Sn6Ge8Si5C (Pm)

Sn6Ge8Si5C was derived from Sn3Ge4Si3 (R3m; itself made from Ge by substitution) by replacing 16.7% of the Si by C in an ordered pattern.

Method
GPAW relaxed the cell in PBEsol, with GPAW's PBE PAW data sets, plane waves to 550 eV, Gaussian smearing of 0.1 eV. A copy was also relaxed with the machine-learned potential SevenNet-0.

Computing times, on virtual CPUs of a shared server
Method | k-points | One run
PBEsol (GPAW) | 8×5×2 | 4.2 min on 8 CPUs
SevenNet-0 | n/a | under 1 s on 1 CPU
One run is the wall time to compute the 20-atom cell from scratch, at fixed geometry with those k-points, plus any analysis of its bands, orbitals and charges, which differs between methods.

The formation energy's elemental references include diamond-cubic C.

Structure
The crystal is monoclinic (Pm). Its primitive cell in fractional coordinates:
a, b, c = 4.079, 7.071, 16.873 Å; α, β, γ = 98.04°, 90°, 90°
C 0 0.0007 0.0008
Si 0.5 0.501 0.0011
Si 0 0.1462 0.4452
Si 0.5 0.6487 0.4386
Si 0.5 0.0928 0.8041
Si 0 0.6091 0.7983
Ge 0.5 0.9076 0.2001
Ge 0 0.3945 0.204
Ge 0 0.749 0.2444
Ge 0.5 0.2509 0.2546
Ge 0 0.7997 0.3936
Ge 0.5 0.2993 0.4014
Ge 0.5 0.0464 0.6614
Ge 0 0.5572 0.6556
Sn 0.5 0.8783 0.0413
Sn 0 0.3159 0.0455
Sn 0 0.198 0.6012
Sn 0.5 0.6995 0.5928
Sn 0 0.9567 0.868
Sn 0.5 0.4484 0.8482

Properties
Formation energy (eV/atom): PBEsol gives 0.201, SevenNet-0 gives 0.209
Volume per atom (Å³): PBEsol gives 24.09, SevenNet-0 gives 24.60
Bulk modulus (GPa): SevenNet-0 gives 56

It has no band gap in PBEsol.

Stability
At 0 K, SevenNet-0 finds no imaginary vibration in a supercell of 40 atoms. In PBEsol it is unstable against its elements.